Crystal record: Ga4Al4As7Sb (Pm)

The starting structure is that of GaAs (F-43m), with 1/2 of the Ga replaced by Al and 1/8 of the As replaced by Sb in one ordered arrangement.

How was it computed?
VASP relaxed the cell in PBEsol, with PBE PAW potentials (Al, Ga_d, As, Sb), a 450 eV cutoff, Gaussian smearing of 0.02 eV. That geometry also served for the hybrid HSE06@PBE (GPAW). A copy was also relaxed with the machine-learned potential PET-OMAD-S.

Computing times, on virtual CPUs of a shared server
Method | k-points | One run
PBEsol (VASP) | 4×6×2 | not given
HSE06@PBE (GPAW) | 2×3×1 | 71 s on 2 CPUs
PET-OMAD-S | n/a | under 1 s on 1 CPU
One run is the wall time to compute the 16-atom cell from scratch, at fixed geometry with those k-points, plus any analysis of its bands, orbitals and charges, which differs between methods.

Where are the atoms?
The crystal is monoclinic (Pm). Its primitive cell in extended XYZ format, in Å:
16
Lattice="-1.2285 0 -6.9063 0 4.0557 0 13.4237 0 0" pbc="T T T"
Al 3.046 2.028 -1.721
Al 2.468 0 -5.186
Al 6.076 0 -3.457
Al 5.456 2.028 -6.892
Ga -1.167 0 -6.832
Ga -0.538 2.028 -3.566
Ga 9.151 2.028 -5.17
Ga 9.627 0 -1.706
As 1.886 2.028 -3.91
As 2.473 0 -0.42
As 4.88 0 -5.613
As 5.488 2.028 -2.157
As 9.103 2.028 -0.398
As 8.504 0 -3.898
As 11.593 2.028 -5.618
Sb 12.189 0 -2.161

What does the calculation predict?
Band gap (eV): PBEsol gives 0.35, HSE06@PBE gives 1.16
Formation energy (eV/atom): PBEsol gives −0.334, PET-OMAD-S gives −0.335
Volume per atom (Å³): PBEsol gives 23.50, PET-OMAD-S gives 23.49
Bulk modulus (GPa): PET-OMAD-S gives 63
Harmonic-mean electron mass (m_e): PBEsol gives 0.055

In PBEsol the gap is direct; the valence edge is mainly Sb p and As p; the conduction edge is mainly Ga s and As s.

What is known of its stability?
At 0 K, PET-OMAD-S finds no imaginary vibration in a supercell of 32 atoms.